Computed properties of NbW3Ge2Si6 (Cm)

This crystal was derived from TaW3Ge2Si6 (Cm; itself made from WSi2 by substitution) by replacing Ta by Nb.

Method
The geometry is from PBEsol (GPAW, 500 eV cutoff) under symmetry constraints. Values from the machine-learned potential PET-MAD-S 1.6 follow a separate relaxation.

Computing times, on virtual CPUs of a shared server
Method | k-points | One run
PBEsol (GPAW) | 8×8×4 | 2.7 min on 6 CPUs
r2SCAN (VASP) | 8×8×4 | not given
PET-MAD-S 1.6 | n/a | under 1 s on 1 CPU
One run is the wall time to compute the 12-atom cell from scratch, at fixed geometry with those k-points, plus any analysis of its bands, orbitals and charges, which differs between methods.

The density of states is a broadened average over interpolated bands, and can be 20% or more from the value at the Fermi level itself.

Structure
The crystal is monoclinic, Cm (No. 8), with a = 7.994 Å, b = 4.587 Å, c = 9.179 Å, β = 90.0°. Its sites are Si 2a (0.334, 0, 0.003), 2a (0.665, 0, 0.000), 2a (0.835, 0, 0.246), 2a (0.165, 0, 0.250), 2a (0.336, 0, 0.496), 2a (0.837, 0, 0.755); Ge 2a (0.667, 0, 0.500), 2a (0.167, 0, 0.749); Nb 2a (0.999, 0, 0.498); W 2a (0.998, 0, 0.002), 2a (0.498, 0, 0.245), 2a (0.499, 0, 0.756).

Stability
At 0 K, PET-MAD-S 1.6 finds no imaginary vibration in a supercell of 48 atoms.

Properties
Method | Formation energy (eV/atom) | Volume per atom (Å³) | Bulk modulus (GPa) | Density of states within 0.4 eV of E_F (states/eV per atom)
PBEsol | −0.380 | 14.02 | n/a | 0.24
PET-MAD-S 1.6 | −0.235 | 14.03 | 181 | n/a

It has no band gap in PBEsol, and the states at the Fermi level are mainly W d and Nb d.